Mo2GeSi (Fm-3m)

This crystal was modelled from Ru2GeSi (Fm-3m; itself made from RuSi by substitution) by replacing Ru by Mo.

The geometry is from PBEsol (420 eV cutoff) under symmetry constraints. Values from the machine-learned potential SevenNet-0 follow a separate relaxation.

Computing times, on virtual CPUs of a shared Intel Xeon (Granite Rapids) server
Method | k-points | One run
PBEsol | 10×10×10 | 9.7 s on 1 CPU
SevenNet-0 | n/a | under 1 s on 1 CPU
One run is the wall time to compute the 4-atom cell from scratch, at fixed geometry with those k-points, plus any analysis of its bands, orbitals and charges, which differs between methods.

PBEsol: This metal's shear constants change too much with the k-mesh or smearing to give. The plasma energy is the unscreened one, from the bands' slopes on the Fermi surface, which was sampled on a fine grid of its own, and not on the k-mesh. It is not the plasmon's energy, which is shifted by transitions between bands. Among metals that have been measured, Drude fits to optical data mostly come within 10% of such values for simple and noble metals. They are up to about 40% lower for transition metals and their compounds, and lower still for strongly correlated ones. The product ρλ of resistivity and mean free path follows from the Fermi surface alone, which was sampled on a fine grid of its own, and not on the k-mesh. It assumes one mean free path λ for all electrons, and gives neither ρ nor λ by itself. The smaller it is, the less resistivity a thin film's or wire's surfaces add. As a guide to real films it is rough: among metals that have been measured, fits to resistivity against thickness match it for some, and are larger for most, at times tenfold.

data_Mo2GeSi
_symmetry_space_group_name_H-M 'Fm-3m'
_symmetry_Int_Tables_number 225
_cell_length_a 6.112
_cell_length_b 6.112
_cell_length_c 6.112
_cell_angle_alpha 90
_cell_angle_beta 90
_cell_angle_gamma 90
loop_
_atom_site_label
_atom_site_fract_x
_atom_site_fract_y
_atom_site_fract_z
Si1 0 0 0
Ge1 0 0 0.5
Mo1 0.25 0.25 0.25

At 0 K, PBEsol finds an imaginary vibration in a supercell of 256 atoms, which may only come from too few k-points.

Property | Method and value
Formation energy (eV/atom) | PBEsol gives −0.057, SevenNet-0 gives −0.382
Volume per atom (Å³) | PBEsol gives 14.27, SevenNet-0 gives 14.83
Drude plasma energy (mean over directions), in eV | PBEsol gives 7.83
Resistivity times mean free path, ρλ (mean over directions), in 10⁻¹⁶ Ω m² | PBEsol gives 4.28

It has no band gap in PBEsol, and the states at the Fermi level are mainly Mo d.